Zn2BNbAs4 (I-4)

Zn2BNbAs4 was built from Zn2BVAs4 (I-4; itself made from BeGeAs2 by substitution) by replacing V by Nb.

How was it computed?
We optimised the atoms and lattice with plane-wave PBEsol in GPAW, keeping the symmetry. For comparison we relaxed it with the machine-learned potential PET-MAD-S 1.6.

Computing times, on virtual CPUs of a shared server
Method | k-points | One run
PBEsol (GPAW) | 7×7×7 | 6.4 min on 2 CPUs
PET-MAD-S 1.6 | n/a | under 1 s on 1 CPU
One run is the wall time to compute the 8-atom cell from scratch, at fixed geometry with those k-points, plus any analysis of its bands, orbitals and charges, which differs between methods.

Where are the atoms?
data_Zn2BNbAs4
_symmetry_space_group_name_H-M 'I-4'
_symmetry_Int_Tables_number 82
_cell_length_a 5.388
_cell_length_b 5.388
_cell_length_c 11.166
_cell_angle_alpha 90
_cell_angle_beta 90
_cell_angle_gamma 90
loop_
_atom_site_label
_atom_site_fract_x
_atom_site_fract_y
_atom_site_fract_z
B1 0 0.5 0.25
Nb1 0 0 0.5
Zn1 0.5 0 0.25
Zn2 0 0 0
As1 0.219 0.2809 0.139

Nb has 4 As at 2.47 Å; Zn has 4 As at 2.47 Å; B has 4 As at 2.08 Å.

What does the calculation predict?
Property | Method and value
Formation energy (eV/atom) | PBEsol gives 0.096, PET-MAD-S 1.6 gives −0.038
Volume per atom (Å³) | PBEsol gives 20.26, PET-MAD-S 1.6 gives 20.70
Bulk modulus (GPa) | PET-MAD-S 1.6 gives 76

It has no band gap in PBEsol.

What is known of its stability?
At 0 K, PET-MAD-S 1.6 finds no imaginary vibration in a supercell of 64 atoms. In PBEsol it is unstable against its elements.